Relaxed structures: ScHfCoZn

In ScHfCoZn, the spins of the Co atoms were started parallel, alternating in sign from one plane of Co to the next, or absent. The atoms, the lattice and the sizes of the moments relaxed in each state.

ScHfCoZn (P4mm), spins ferromagnetic, relaxed in PBEsol (VASP):
{"group": "P4mm", "cell": {"a": 3.17, "c": 6.501}, "sites": [["Co", "1b", 0.5, 0.5, 0.2528], ["Hf", "1a", 0, 0, 0.4637], ["Sc", "1a", 0, 0, 0.9985], ["Zn", "1b", 0.5, 0.5, 0.7303]]}

ScHfCoZn (P4mm), spins alternating (001) planes, relaxed in PBEsol (VASP):
{"group": "P4mm", "cell": {"a": 3.169, "c": 6.506}, "sites": [["Co", "1b", 0.5, 0.5, 0.253], ["Hf", "1a", 0, 0, 0.4634], ["Sc", "1a", 0, 0, 0.9987], ["Zn", "1b", 0.5, 0.5, 0.7302]]}

ScHfCoZn (started in P4mm), spins alternating (100) planes, relaxed in PBEsol (VASP):
{"group": "Pmm2", "cell": {"a": 3.171, "b": 6.343, "c": 6.495}, "sites": [["Co", "1c", 0.5, 0, 0.2535], ["Co", "1d", 0.5, 0.5, 0.2537], ["Hf", "2g", 0, 0.25, 0.463], ["Sc", "2g", 0, 0.25, 0.9987], ["Zn", "1c", 0.5, 0, 0.73], ["Zn", "1d", 0.5, 0.5, 0.7299]]}

ScHfCoZn (P4mm), spins alternating (110) planes, relaxed in PBEsol (VASP):
{"group": "P4mm", "cell": {"a": 3.17, "c": 6.497}, "sites": [["Co", "1b", 0.5, 0.5, 0.2536], ["Hf", "1a", 0, 0, 0.4628], ["Sc", "1a", 0, 0, 0.9989], ["Zn", "1b", 0.5, 0.5, 0.73]]}

ScHfCoZn (P4mm), no spin, relaxed in PBEsol (VASP):
{"group": "P4mm", "cell": {"a": 3.171, "c": 6.494}, "sites": [["Co", "1b", 0.5, 0.5, 0.2536], ["Hf", "1a", 0, 0, 0.463], ["Sc", "1a", 0, 0, 0.9987], ["Zn", "1b", 0.5, 0.5, 0.73]]}
